Relaxed structures: SrCu2O2

In SrCu2O2, one Sr atom in 6 was replaced by Ti, Zr or Nb. All runs used one cell of 30 atoms, in which the atoms and the lattice relaxed.

SrCu2O2 (I41/amd), relaxed in N12 (VASP):
{"group": "I4_1/amd", "origin": 2, "cell": {"a": 5.431, "c": 9.773}, "sites": [["Cu", "8d", 0, 0, 0.5], ["O", "8e", 0, 0.25, 0.1226], ["Sr", "4a", 0, 0.25, 0.875]]}

Ti substituting for Sr in SrCu2O2 (I41/amd), 1 in 6, relaxed in r2SCAN (our DFT code):
{"group": "F222", "cell": {"a": 7.91, "b": 9.417, "c": 23.115}, "sites": [["Cu", "16k", 0.1259, 0.1204, 0.0437], ["Cu", "16k", 0.1312, 0.1146, 0.366], ["Cu", "16k", 0.1421, 0.1532, 0.713], ["O", "8f", 0, 0.2427, 0], ["O", "8i", 0.25, 0.0359, 0.25], ["O", "16k", 0.0679, 0.2429, 0.3114], ["O", "16k", 0.234, 0.0004, 0.5814], ["Sr", "4b", 0, 0, 0.5], ["Sr", "8g", 0, 0, 0.1799], ["Sr", "8h", 0.25, 0.25, 0.578], ["Ti", "4c", 0.25, 0.25, 0.25]]}

Ti substituting for Sr in SrCu2O2 (I41/amd), 1 in 6, relaxed in PBEsol (our DFT code):
{"group": "F222", "cell": {"a": 7.862, "b": 9.274, "c": 23.191}, "sites": [["Cu", "16k", 0.1265, 0.1103, 0.3648], ["Cu", "16k", 0.1268, 0.1205, 0.0436], ["Cu", "16k", 0.1426, 0.1473, 0.7115], ["O", "8f", 0, 0.2427, 0], ["O", "8i", 0.25, 0.0291, 0.25], ["O", "16k", 0.0673, 0.2404, 0.3099], ["O", "16k", 0.2308, 0.0006, 0.419], ["Sr", "4b", 0, 0, 0.5], ["Sr", "8g", 0, 0, 0.1793], ["Sr", "8h", 0.25, 0.25, 0.5774], ["Ti", "4c", 0.25, 0.25, 0.25]]}

Ti substituting for Sr in SrCu2O2 (I41/amd), 1 in 6, relaxed in N12 (VASP):
{"group": "F222", "cell": {"a": 7.873, "b": 9.384, "c": 23.094}, "sites": [["Cu", "16k", 0.1262, 0.1201, 0.0437], ["Cu", "16k", 0.1309, 0.1136, 0.3653], ["Cu", "16k", 0.1406, 0.149, 0.7124], ["O", "8f", 0, 0.2443, 0], ["O", "8i", 0.25, 0.0346, 0.25], ["O", "16k", 0.068, 0.2447, 0.3109], ["O", "16k", 0.2322, 0.0021, 0.5812], ["Sr", "4b", 0, 0, 0.5], ["Sr", "8g", 0, 0, 0.1804], ["Sr", "8h", 0.25, 0.25, 0.5774], ["Ti", "4c", 0.25, 0.25, 0.25]]}

Ti substituting for Sr in SrCu2O2 (I41/amd), 1 in 6, relaxed in r2SCAN+D3(BJ) (our DFT code):
{"group": "F222", "cell": {"a": 7.816, "b": 9.478, "c": 22.634}, "sites": [["Cu", "16k", 0.1252, 0.1221, 0.0437], ["Cu", "16k", 0.1287, 0.1095, 0.3653], ["Cu", "16k", 0.1416, 0.1523, 0.713], ["O", "8f", 0, 0.2462, 0], ["O", "8i", 0.25, 0.0383, 0.25], ["O", "16k", 0.0661, 0.2453, 0.313], ["O", "16k", 0.2408, 0.003, 0.5823], ["Sr", "4b", 0, 0, 0.5], ["Sr", "8g", 0, 0, 0.1776], ["Sr", "8h", 0.25, 0.25, 0.5798], ["Ti", "4c", 0.25, 0.25, 0.25]]}

Ti substituting for Sr in SrCu2O2 (I41/amd), 1 in 6, relaxed in HSE06 (our DFT code):
{"group": "F222", "cell": {"a": 7.972, "b": 9.483, "c": 23.186}, "sites": [["Cu", "16k", 0.1264, 0.1192, 0.0437], ["Cu", "16k", 0.138, 0.1182, 0.3665], ["Cu", "16k", 0.1397, 0.1557, 0.7132], ["O", "8f", 0, 0.2416, 0], ["O", "8i", 0.25, 0.0427, 0.25], ["O", "16k", 0.0703, 0.2454, 0.3119], ["O", "16k", 0.2328, 0.0019, 0.581], ["Sr", "4b", 0, 0, 0.5], ["Sr", "8g", 0, 0, 0.1828], ["Sr", "8h", 0.25, 0.25, 0.5762], ["Ti", "4c", 0.25, 0.25, 0.25]]}

Zr substituting for Sr in SrCu2O2 (I41/amd), 1 in 6, relaxed in r2SCAN (our DFT code):
{"group": "F222", "cell": {"a": 7.925, "b": 9.655, "c": 22.805}, "sites": [["Cu", "16k", 0.1236, 0.1196, 0.0425], ["Cu", "16k", 0.1334, 0.1137, 0.3693], ["Cu", "16k", 0.1432, 0.1575, 0.7133], ["O", "8f", 0, 0.2452, 0], ["O", "8i", 0.25, 0.0335, 0.25], ["O", "16k", 0.0588, 0.2453, 0.3181], ["O", "16k", 0.2426, 0.0039, 0.5811], ["Sr", "4b", 0, 0, 0.5], ["Sr", "8g", 0, 0, 0.1763], ["Sr", "8h", 0.25, 0.25, 0.5792], ["Zr", "4c", 0.25, 0.25, 0.25]]}

Zr substituting for Sr in SrCu2O2 (I41/amd), 1 in 6, relaxed in PBEsol (our DFT code) (doubtful: it relaxed to a cell whose proportions differ from the given one's by over 8%):
{"group": "F222", "cell": {"a": 7.858, "b": 9.59, "c": 22.6}, "sites": [["Cu", "16k", 0.1238, 0.1203, 0.0425], ["Cu", "16k", 0.1296, 0.1084, 0.368], ["Cu", "16k", 0.1429, 0.1549, 0.7129], ["O", "8f", 0, 0.2468, 0], ["O", "8i", 0.25, 0.0321, 0.25], ["O", "16k", 0.0575, 0.2458, 0.3182], ["O", "16k", 0.2437, 0.0049, 0.5813], ["Sr", "4b", 0, 0, 0.5], ["Sr", "8g", 0, 0, 0.1757], ["Sr", "8h", 0.25, 0.25, 0.5798], ["Zr", "4c", 0.25, 0.25, 0.25]]}

Zr substituting for Sr in SrCu2O2 (I41/amd), 1 in 6, relaxed in N12 (VASP):
{"group": "F222", "cell": {"a": 7.888, "b": 9.621, "c": 22.746}, "sites": [["Cu", "16k", 0.1242, 0.1197, 0.0426], ["Cu", "16k", 0.1334, 0.1139, 0.3685], ["Cu", "16k", 0.142, 0.1541, 0.7129], ["O", "8f", 0, 0.247, 0], ["O", "8i", 0.25, 0.0338, 0.25], ["O", "16k", 0.0594, 0.2484, 0.3175], ["O", "16k", 0.2407, 0.0055, 0.581], ["Sr", "4b", 0, 0, 0.5], ["Sr", "8g", 0, 0, 0.177], ["Sr", "8h", 0.25, 0.25, 0.5789], ["Zr", "4c", 0.25, 0.25, 0.25]]}

Zr substituting for Sr in SrCu2O2 (I41/amd), 1 in 6, relaxed in r2SCAN+D3(BJ) (our DFT code):
{"group": "F222", "cell": {"a": 7.842, "b": 9.669, "c": 22.455}, "sites": [["Cu", "16k", 0.1235, 0.1212, 0.0426], ["Cu", "16k", 0.1312, 0.1099, 0.3688], ["Cu", "16k", 0.1427, 0.1565, 0.7132], ["O", "8f", 0, 0.2478, 0], ["O", "8i", 0.25, 0.0343, 0.25], ["O", "16k", 0.0578, 0.2467, 0.3193], ["O", "16k", 0.2467, 0.0057, 0.5816], ["Sr", "4b", 0, 0, 0.5], ["Sr", "8g", 0, 0, 0.1747], ["Sr", "8h", 0.25, 0.25, 0.5805], ["Zr", "4c", 0.25, 0.25, 0.25]]}

Zr substituting for Sr in SrCu2O2 (I41/amd), 1 in 6, relaxed in HSE06 (our DFT code):
{"group": "F222", "cell": {"a": 8.001, "b": 9.652, "c": 23.032}, "sites": [["Cu", "16k", 0.1248, 0.1187, 0.0427], ["Cu", "16k", 0.1377, 0.1181, 0.3695], ["Cu", "16k", 0.1416, 0.1575, 0.7132], ["O", "8f", 0, 0.2432, 0], ["O", "8i", 0.25, 0.0348, 0.25], ["O", "16k", 0.0615, 0.2467, 0.3172], ["O", "16k", 0.2382, 0.0038, 0.5805], ["Sr", "4b", 0, 0, 0.5], ["Sr", "8g", 0, 0, 0.179], ["Sr", "8h", 0.25, 0.25, 0.5771], ["Zr", "4c", 0.25, 0.25, 0.25]]}

Nb substituting for Sr in SrCu2O2 (I41/amd), 1 in 6, relaxed in r2SCAN (our DFT code):
{"group": "F222", "cell": {"a": 8.119, "b": 9.336, "c": 23.432}, "sites": [["Cu", "16k", 0.1273, 0.1199, 0.0433], ["Cu", "16k", 0.1285, 0.1108, 0.3666], ["Cu", "16k", 0.1504, 0.1568, 0.7092], ["Nb", "4c", 0.25, 0.25, 0.25], ["O", "8f", 0, 0.2393, 0], ["O", "8i", 0.25, 0.0344, 0.25], ["O", "16k", 0.0713, 0.2366, 0.3099], ["O", "16k", 0.2266, 0.003, 0.4215], ["Sr", "4b", 0, 0, 0.5], ["Sr", "8g", 0, 0, 0.1814], ["Sr", "8h", 0.25, 0.25, 0.5756]]}

Nb substituting for Sr in SrCu2O2 (I41/amd), 1 in 6, relaxed in PBEsol (our DFT code):
{"group": "F222", "cell": {"a": 8.026, "b": 9.302, "c": 23.194}, "sites": [["Cu", "16k", 0.1246, 0.1052, 0.3657], ["Cu", "16k", 0.1266, 0.1195, 0.0431], ["Cu", "16k", 0.1499, 0.1541, 0.7092], ["Nb", "4c", 0.25, 0.25, 0.25], ["O", "8f", 0, 0.2413, 0], ["O", "8i", 0.25, 0.0328, 0.25], ["O", "16k", 0.0691, 0.2371, 0.3105], ["O", "16k", 0.2289, 0.0012, 0.4211], ["Sr", "4b", 0, 0, 0.5], ["Sr", "8g", 0, 0, 0.1806], ["Sr", "8h", 0.25, 0.25, 0.5762]]}

Nb substituting for Sr in SrCu2O2 (I41/amd), 1 in 6, relaxed in N12 (VASP):
{"group": "F222", "cell": {"a": 8.072, "b": 9.329, "c": 23.37}, "sites": [["Cu", "16k", 0.1274, 0.1196, 0.5432], ["Cu", "16k", 0.1286, 0.1108, 0.8663], ["Cu", "16k", 0.1484, 0.1543, 0.2092], ["Nb", "4d", 0.25, 0.25, 0.75], ["O", "8f", 0, 0.2413, 0.5], ["O", "8i", 0.25, 0.0361, 0.75], ["O", "16k", 0.072, 0.2398, 0.8099], ["O", "16k", 0.2261, 0.0009, 0.9214], ["Sr", "4a", 0, 0, 0], ["Sr", "8g", 0, 0, 0.3183], ["Sr", "8h", 0.25, 0.25, 0.0754]]}

Nb substituting for Sr in SrCu2O2 (I41/amd), 1 in 6, relaxed in r2SCAN+D3(BJ) (our DFT code):
{"group": "F222", "cell": {"a": 8.021, "b": 9.373, "c": 23.057}, "sites": [["Cu", "16k", 0.1257, 0.1074, 0.8662], ["Cu", "16k", 0.1262, 0.1212, 0.5434], ["Cu", "16k", 0.1507, 0.1552, 0.2093], ["Nb", "4d", 0.25, 0.25, 0.75], ["O", "8f", 0, 0.2426, 0.5], ["O", "8i", 0.25, 0.0355, 0.75], ["O", "16k", 0.0696, 0.2393, 0.8111], ["O", "16k", 0.2322, 0.0007, 0.9206], ["Sr", "4a", 0, 0, 0], ["Sr", "8g", 0, 0, 0.3211], ["Sr", "8h", 0.25, 0.25, 0.0767]]}

Nb substituting for Sr in SrCu2O2 (I41/amd), 1 in 6, relaxed in HSE06 (our DFT code):
{"group": "F222", "cell": {"a": 8.21, "b": 9.351, "c": 23.632}, "sites": [["Cu", "16k", 0.1286, 0.1192, 0.5431], ["Cu", "16k", 0.1354, 0.1159, 0.8671], ["Cu", "16k", 0.1483, 0.158, 0.209], ["Nb", "4d", 0.25, 0.25, 0.75], ["O", "8f", 0, 0.2377, 0.5], ["O", "8i", 0.25, 0.0375, 0.75], ["O", "16k", 0.0752, 0.2384, 0.8095], ["O", "16k", 0.2238, 0.0029, 0.9221], ["Sr", "4a", 0, 0, 0], ["Sr", "8g", 0, 0, 0.3155], ["Sr", "8h", 0.25, 0.25, 0.0738]]}
